Relaxed structures from a DFT study of Cd on Zr's site in ZrO2 (P42/nmc)

They can include metastable forms and reference structures, such as a clean host or a free molecule. Learned potentials proposed many of the starting structures, and made any amorphous part.

A periodic cell (CdO40Zr19, charge +2), relaxed in DD-RSH-CAM:
60
Lattice="3.6008 7.2017 -5.2272 3.6008 7.2017 5.2272 7.2017 -3.6008 -5.2272" pbc="T T T"
O 9.741 2.572 -8.046
O 10.091 6.207 -7.918
O 10.709 3.586 -7.849
O 8.046 4.622 -7.528
Zr 6.192 4.425 -6.616
Zr 9.658 4.6 -6.274
O 6.353 2.666 -5.577
O 6.185 6.235 -5.548
O 13.555 9.878 -5.476
O 9.733 2.704 -5.424
O 9.83 6.36 -5.321
O 4.517 4.388 -5.132
O 8.076 0.896 -5.004
O 7.951 8.102 -4.958
O 11.614 8.067 -4.995
O 8.055 4.561 -4.9
Zr 4.571 6.191 -4.162
Zr 8.086 -0.834 -4.03
Zr 4.341 2.661 -4.01
Zr 11.504 9.762 -3.958
Zr 8.031 2.721 -3.922
Zr 11.713 6.212 -3.899
Zr 7.964 9.887 -3.931
Zr 8.075 6.397 -3.808
Zr 4.606 -0.842 -3.686
O 9.83 10.036 -2.955
O 6.163 2.715 -2.933
O 9.836 2.758 -2.855
O 6.171 9.883 -2.87
O 2.663 2.513 -2.837
O 9.852 6.214 -2.79
O 6.2 6.25 -2.793
O 4.313 4.448 -2.551
O 8.196 8.138 -2.458
O 7.985 11.707 -2.463
O 8.06 1.031 -2.372
O 11.652 8.092 -2.421
O 4.547 0.738 -2.285
O 8.015 4.406 -2.339
Zr 6.084 4.326 -1.575
Zr 9.835 4.481 -1.375
Zr 2.668 0.888 -1.303
Zr 6.342 0.863 -1.277
Zr 2.642 4.55 -1.259
Zr 9.85 8.017 -1.27
Cd 6.304 8.094 -1.292
Zr 6.237 11.667 -1.304
O 6.302 2.684 -0.288
O 2.74 2.769 -0.262
O 9.936 6.264 -0.186
O 6.202 9.996 -0.126
O 7.207 5.326 -0.005
O 4.529 4.649 0.079
O 4.447 8.017 0.167
O 1.053 0.921 0.322
O 8.28 4.44 0.278
O 8.124 8.037 0.306
Zr 4.359 6.294 1.375
O 6.227 6.399 2.232
O 4.438 8.089 2.878

A periodic cell (CdO40Zr19, charge +1, net moment 1 μB), relaxed in DD-RSH-CAM:
60
Lattice="3.6008 7.2017 -5.2272 3.6008 7.2017 5.2272 7.2017 -3.6008 -5.2272" pbc="T T T"
O 9.712 2.567 -8.051
O 8.066 4.428 -7.574
Zr 9.863 4.402 -6.593
Zr 6.276 4.335 -6.534
O 6.305 2.581 -5.491
O 9.948 2.67 -5.466
O 9.845 6.212 -5.534
O 6.289 6.259 -5.496
O 13.48 9.819 -5.47
O 8.13 8.031 -5.065
O 8.072 4.4 -4.974
O 8.172 0.836 -4.874
O 4.514 4.404 -4.933
O 11.634 8.058 -4.879
O 6.29 6.315 -4.084
Zr 4.596 2.575 -3.973
Zr 8.4 6.21 -3.982
Zr 8.09 -1.023 -3.925
Zr 8.113 2.619 -3.912
Zr 4.182 6.248 -3.937
Zr 8.006 9.715 -3.913
Zr 11.563 9.885 -3.909
Zr 11.916 6.384 -3.756
O 6.304 -0.938 -2.884
O 9.873 2.874 -2.886
O 10.049 6.142 -2.861
O 6.277 9.925 -2.856
O 6.31 2.707 -2.848
O 9.812 9.909 -2.839
O 2.892 2.787 -2.736
O 4.389 7.906 -2.456
O 8.189 7.895 -2.518
O 4.518 0.85 -2.408
O 8.114 0.927 -2.261
O 7.99 4.768 -2.292
O 11.694 7.959 -2.25
O 8.042 11.768 -2.274
O 4.616 4.839 -2.24
Zr 9.967 4.462 -1.352
Zr 6.295 0.827 -1.318
Zr 2.768 0.94 -1.333
Cd 6.311 8.031 -1.34
Zr 9.844 7.96 -1.301
Zr 6.31 4.422 -1.174
Zr 2.754 4.493 -1.223
Zr 6.264 11.554 -1.218
O 9.911 6.229 -0.264
O 2.692 2.613 -0.203
O 6.3 2.628 -0.234
O 6.191 6.199 -0.098
O 6.226 9.865 -0.066
O 0.812 0.832 0.206
O 4.429 4.364 0.346
O 8.072 4.44 0.299
O 8.213 8.015 0.27
O 4.358 8.086 0.376
Zr 8.073 6.253 1.326
Zr 4.548 6.115 1.401
O 6.325 6.219 2.469
O 4.629 8.117 2.888

A periodic cell (CdO40Zr19), relaxed in DD-RSH-CAM:
60
Lattice="3.6008 7.2017 -5.2272 3.6008 7.2017 5.2272 7.2017 -3.6008 -5.2272" pbc="T T T"
O 9.731 2.565 -8.05
O 8.089 4.459 -7.522
Zr 6.274 4.346 -6.55
Zr 9.916 4.409 -6.508
O 6.313 2.603 -5.496
O 9.892 2.626 -5.473
O 9.843 6.25 -5.512
O 6.315 6.27 -5.488
O 13.495 9.799 -5.472
O 8.12 8.073 -5.038
O 8.119 0.818 -4.879
O 4.55 4.427 -4.932
O 8.106 4.413 -4.921
O 11.632 8.017 -4.884
O 6.293 6.326 -4.067
Zr 4.574 2.593 -3.978
Zr 8.395 6.249 -3.959
Zr 8.066 -1.035 -3.928
Zr 8.098 2.608 -3.917
Zr 11.859 6.221 -3.875
Zr 4.186 6.254 -3.947
Zr 8.005 9.788 -3.901
Zr 11.578 9.804 -3.881
O 6.314 -0.922 -2.87
O 9.86 2.853 -2.88
O 6.254 9.928 -2.881
O 2.829 2.729 -2.79
O 6.304 2.708 -2.849
O 10.049 6.157 -2.844
O 9.821 9.918 -2.84
O 4.386 7.902 -2.475
O 8.183 7.907 -2.482
O 4.522 0.866 -2.378
O 8.114 0.948 -2.26
O 4.599 4.787 -2.254
O 7.989 4.775 -2.26
O 11.672 8.014 -2.257
O 8.053 11.725 -2.286
Zr 6.304 0.85 -1.318
Zr 2.77 0.952 -1.346
Zr 2.715 4.483 -1.265
Zr 9.927 4.452 -1.337
Cd 6.279 8.031 -1.298
Zr 9.845 7.962 -1.287
Zr 6.303 4.416 -1.153
Zr 6.292 11.562 -1.248
O 9.901 6.214 -0.263
O 2.684 2.634 -0.237
O 6.312 2.628 -0.218
O 6.287 6.158 -0.122
O 6.306 9.903 -0.113
O 0.815 0.836 0.19
O 4.446 4.402 0.341
O 8.13 4.389 0.332
O 8.235 8.014 0.312
O 4.362 8.057 0.337
Zr 8.072 6.21 1.332
Zr 4.525 6.263 1.337
O 6.315 6.242 2.444
O 4.604 8.077 2.884

A periodic cell (CdO40Zr19, charge -1, net moment 1 μB), relaxed in DD-RSH-CAM:
60
Lattice="3.6008 7.2017 -5.2272 3.6008 7.2017 5.2272 7.2017 -3.6008 -5.2272" pbc="T T T"
O 9.904 2.681 -8.154
O 8.093 4.539 -7.54
Zr 6.286 4.505 -6.537
Zr 9.784 4.541 -6.426
O 6.378 2.707 -5.57
O 9.814 2.701 -5.545
O 6.301 6.309 -5.511
O 9.827 6.369 -5.527
O 13.551 9.838 -5.539
O 8.107 0.922 -4.952
O 4.598 4.457 -4.952
O 8.053 8.149 -4.987
O 8.127 4.537 -4.915
O 11.615 8.124 -4.949
Zr 8.128 -0.836 -3.962
Zr 4.474 2.667 -3.921
Zr 8.104 2.724 -3.915
Zr 4.526 6.213 -3.94
Zr 11.723 6.312 -3.943
Zr 8.116 6.384 -3.91
Zr 8.11 9.909 -3.919
Zr 11.728 9.9 -3.925
O 6.333 -0.93 -2.921
O 2.69 2.658 -2.881
O 6.286 2.677 -2.936
O 9.905 2.713 -2.939
O 6.309 6.185 -2.926
O 9.919 6.205 -2.933
O 6.306 10.023 -2.944
O 9.923 10.002 -2.945
O 8.242 8.105 -2.467
O 11.693 8.094 -2.353
O 4.503 0.893 -2.334
O 8.091 0.923 -2.337
O 8.099 4.437 -2.289
O 4.473 4.483 -2.333
O 4.395 8.077 -2.337
O 8.112 11.744 -2.326
Zr 2.717 0.892 -1.307
Zr 6.302 0.959 -1.327
Zr 2.683 4.508 -1.299
Zr 6.284 4.548 -1.329
Zr 9.904 4.464 -1.309
Zr 9.905 8.09 -1.313
Zr 6.298 11.655 -1.34
Cd 6.415 8.093 -1.249
O 2.619 2.697 -0.312
O 6.264 2.746 -0.312
O 9.974 6.286 -0.338
O 6.31 6.185 -0.161
O 6.291 10.004 -0.178
O 4.391 4.509 0.287
O 8.22 4.479 0.303
O 4.357 8.108 0.295
O 8.265 8.086 0.323
O 0.888 0.874 0.415
Zr 4.535 6.304 1.312
Zr 8.113 6.279 1.308
O 6.322 6.32 2.351
O 4.52 8.046 2.946

A periodic cell (CdO40Zr19, charge -2), relaxed in DD-RSH-CAM:
60
Lattice="3.6008 7.2017 -5.2272 3.6008 7.2017 5.2272 7.2017 -3.6008 -5.2272" pbc="T T T"
O 9.886 2.596 -8.16
O 8.147 4.531 -7.538
Zr 6.346 4.508 -6.511
Zr 9.944 4.516 -6.525
O 6.369 2.696 -5.565
O 9.839 2.702 -5.565
O 9.856 6.33 -5.564
O 6.343 6.323 -5.52
O 13.536 9.856 -5.534
O 8.092 8.129 -4.971
O 8.127 0.887 -4.904
O 4.602 4.496 -4.906
O 8.078 4.512 -4.904
O 11.601 8.116 -4.912
Zr 8.105 -0.94 -3.934
Zr 4.467 2.697 -3.912
Zr 8.104 2.699 -3.922
Zr 4.5 6.302 -3.913
Zr 8.103 6.337 -3.933
Zr 11.708 6.3 -3.931
Zr 8.105 9.896 -3.915
Zr 11.703 9.899 -3.923
O 6.308 -0.799 -2.94
O 2.673 2.689 -2.873
O 6.291 2.676 -2.94
O 9.917 2.727 -2.941
O 6.303 6.148 -2.947
O 9.901 6.201 -2.939
O 9.921 10.006 -2.932
O 6.304 10.054 -2.946
O 4.388 8.097 -2.451
O 8.219 8.104 -2.45
O 4.48 0.94 -2.325
O 8.108 0.969 -2.279
O 8.101 4.435 -2.28
O 4.471 4.453 -2.282
O 11.662 8.072 -2.31
O 8.136 11.751 -2.282
Zr 2.704 0.899 -1.308
Zr 6.295 0.939 -1.333
Zr 2.663 4.49 -1.284
Zr 6.286 4.537 -1.321
Zr 9.914 4.458 -1.333
Cd 6.303 8.098 -1.309
Zr 9.866 8.083 -1.297
Zr 6.322 11.661 -1.319
O 2.663 2.675 -0.293
O 6.277 2.742 -0.306
O 9.954 6.268 -0.336
O 6.309 6.184 -0.167
O 6.301 10.013 -0.167
O 0.912 0.868 0.256
O 4.403 4.502 0.322
O 8.209 4.482 0.315
O 4.351 8.1 0.329
O 8.257 8.099 0.329
Zr 4.54 6.299 1.314
Zr 8.1 6.297 1.297
O 6.332 6.312 2.354
O 4.528 8.063 2.901

A periodic cell (CdO40Zr19, charge -1, net moment 1 μB), relaxed in DD-RSH-CAM:
60
Lattice="3.6008 7.2017 -5.2272 3.6008 7.2017 5.2272 7.2017 -3.6008 -5.2272" pbc="T T T"
O 9.876 2.585 -8.156
O 8.159 4.522 -7.556
Zr 6.38 4.485 -6.551
Zr 9.966 4.533 -6.542
O 9.917 2.744 -5.552
O 6.333 2.716 -5.519
O 6.219 6.255 -5.518
O 9.868 6.315 -5.526
O 13.522 9.901 -5.542
O 8.037 8.077 -4.961
O 8.156 0.917 -4.909
O 4.358 4.41 -4.92
O 8.076 4.511 -4.93
O 11.603 8.11 -4.909
Zr 8.118 -0.922 -3.941
Zr 8.114 2.711 -3.922
Zr 4.474 6.312 -3.926
Zr 8.083 6.304 -3.91
Zr 11.674 6.322 -3.876
Zr 8.094 9.873 -3.931
Zr 11.699 9.888 -3.924
Zr 4.518 2.635 -3.831
O 6.281 6.131 -2.954
O 6.321 -0.817 -2.909
O 2.67 2.666 -2.881
O 6.319 2.698 -2.904
O 9.928 2.672 -2.938
O 9.885 6.212 -2.906
O 9.916 9.977 -2.904
O 6.307 10.059 -2.936
O 4.406 8.071 -2.479
O 8.199 8.108 -2.44
O 4.502 0.964 -2.297
O 8.099 0.971 -2.296
O 4.48 4.432 -2.282
O 8.111 4.449 -2.297
O 11.657 8.06 -2.3
O 8.18 11.791 -2.328
Zr 6.355 11.797 -1.44
Zr 2.681 0.878 -1.306
Zr 6.313 0.914 -1.304
Zr 2.679 4.5 -1.274
Zr 6.288 4.511 -1.316
Zr 9.914 4.511 -1.317
Cd 6.304 8.052 -1.338
Zr 9.855 8.114 -1.293
O 2.668 2.672 -0.294
O 6.254 2.718 -0.277
O 9.954 6.299 -0.307
O 6.302 6.17 -0.168
O 6.383 10.078 -0.202
O 0.905 0.887 0.243
O 4.401 4.494 0.315
O 8.193 4.48 0.303
O 8.231 8.089 0.337
O 4.491 8.166 0.291
Zr 4.582 6.314 1.278
Zr 8.12 6.288 1.294
O 6.363 6.352 2.352
O 4.503 8.06 2.887

A periodic cell (CdO40Zr19, charge +1, net moment 1 μB), relaxed in DD-RSH-CAM:
60
Lattice="3.6008 7.2017 -5.2272 3.6008 7.2017 5.2272 7.2017 -3.6008 -5.2272" pbc="T T T"
O 9.949 2.633 -8.191
O 8.187 4.475 -7.596
Zr 10.052 4.463 -6.624
Zr 6.338 4.567 -6.493
O 9.871 2.711 -5.58
O 9.83 6.241 -5.569
O 13.652 9.892 -5.59
O 6.035 2.59 -5.548
O 6.284 6.433 -5.504
O 8.183 8.129 -5.084
O 8.094 0.909 -4.994
O 7.921 4.472 -4.951
O 4.661 4.647 -4.976
O 11.696 8.012 -5.004
Zr 4.424 6.515 -4.086
Zr 8.284 6.352 -4.009
Zr 8.231 -0.803 -3.863
Zr 8.183 2.71 -3.921
Zr 4.589 2.995 -3.86
Zr 11.889 6.202 -3.927
Zr 11.725 9.765 -3.93
Zr 8.153 9.876 -3.935
O 4.487 0.888 -3.76
O 9.966 2.771 -2.967
O 6.316 6.159 -2.988
O 10.042 6.23 -2.962
O 6.401 -0.892 -2.911
O 6.399 2.666 -2.87
O 9.967 9.878 -2.912
O 6.39 10.01 -2.883
O 2.769 2.729 -2.776
O 4.539 8.03 -2.547
O 8.207 7.997 -2.513
O 8.135 4.544 -2.374
O 11.775 8.1 -2.383
O 4.542 0.886 -2.347
O 8.219 0.901 -2.346
O 4.592 4.438 -2.305
O 8.174 11.712 -2.345
Zr 9.911 4.553 -1.395
Zr 9.981 8.114 -1.444
Zr 6.465 0.876 -1.309
Zr 2.66 0.973 -1.285
Zr 2.771 4.498 -1.299
Zr 6.401 4.461 -1.25
Cd 6.379 8.108 -1.276
Zr 6.443 11.643 -1.316
O 9.566 6.417 -0.373
O 6.375 2.666 -0.264
O 2.751 2.719 -0.205
O 6.496 6.188 -0.156
O 6.505 9.988 -0.098
O 0.814 1.096 0.124
O 8.238 4.313 0.209
O 4.484 8.076 0.235
O 4.536 4.506 0.271
Zr 8.154 5.981 1.328
Zr 4.624 6.292 1.317
O 6.369 6.209 2.409
O 4.59 8.09 2.817
